Crystal record: Ho3Co3As2P (I41md)

The starting structure is that of CaPtAs (I41md), with Ca replaced by Ho, Pt replaced by Co, and the As on one of its sites replaced by P.

Method
VASP relaxed the atoms and the lattice in PBE, with PBE PAW potentials (P, Co, As, Ho_3), a 520 eV cutoff, Gaussian smearing of 0.1 eV and 7×7×7 k-points along the computed cell's own vectors. The spins are collinear and spin–orbit coupling is left out, so no moment has an orbital part. An atom's moment is the part within a sphere round it, so the atoms' moments needn't add up to the cell's.

Computing times, on virtual CPUs of a shared Intel Xeon server
Method | k-points | Work | Runs | Total CPU time
PBE (VASP) | 7×7×7 | 1 cell of 18 atoms, relaxed | 5 | 7 h
A total includes any relaxation, mostly from another method's geometry, and further runs for band edges, spin states, other properties or references, whose cells and meshes can differ.

The 4f electrons of Ho are frozen in the core, as in Ho³⁺, so no computed moment includes theirs. By Hund's rules the free ion has 10 μB, from spin and orbit together, and a crystal's field can lower that. The PBE formation energy is against the pure elements, each relaxed by the same method, and has no fitted corrections. In a test on known compounds, such values lay typically 0.05 eV per atom from measured enthalpies, and over 0.18 in one case of ten. It doesn't show whether the crystal is stable against other compounds.

Results
Net spin moment of the 18-atom cell, without the 4f electrons of Ho: PBE gives 0.01 μB
Formation energy: PBE gives −0.929 eV/atom
Volume: PBE gives 17.69 Å³ per atom

In PBE the state given has no atom with a moment of 0.1 μB or more, and no gap or one of under 0.1 eV. Its spins started with sizes of 2.5 μB on Co. The crystal was first relaxed from a start with parallel spins, and two other patterns of signs were then tried at that geometry. Both ended with much the same moments as the first. An order that wasn't tried may lie lower. The relaxation kept the symmetry of the atoms and their starting spins. Any distortions of under 0.02 Å were then averaged out.

Structure
The crystal is tetragonal (I41md). Its 18-atom cell in extended XYZ format, in Å:
18
Lattice="0 -3.9392 0 -3.9392 0 0 1.9696 -1.9696 -20.5145" pbc="T T T"
P 0 -3.939 -11.405
P 0 -1.97 -1.148
Co 0 -3.939 -15.923
Co 0 -1.97 -5.666
Co -1.97 -3.939 -19.484
Co 0 -3.939 -2.107
Co -1.97 -3.939 -12.365
Co 0 -3.939 -9.227
As 0 -1.97 -7.976
As 0 -3.939 -18.233
As 0 -3.939 -4.462
As -1.97 -3.939 -14.719
Ho -1.97 -3.939 -0.03
Ho -1.97 -1.97 -10.287
Ho -1.97 -3.939 -6.814
Ho -1.97 -1.97 -17.071
Ho 0 -1.97 -13.61
Ho -1.97 -1.97 -3.353

Spin moments in μB, without the 4f electrons of Ho, in the same order of atoms:
PBE: 0.00 0.00 0.00 0.00 0.00 0.00 0.00 0.00 0.00 0.00 0.00 0.00 0.00 0.00 0.00 0.00 0.00 0.00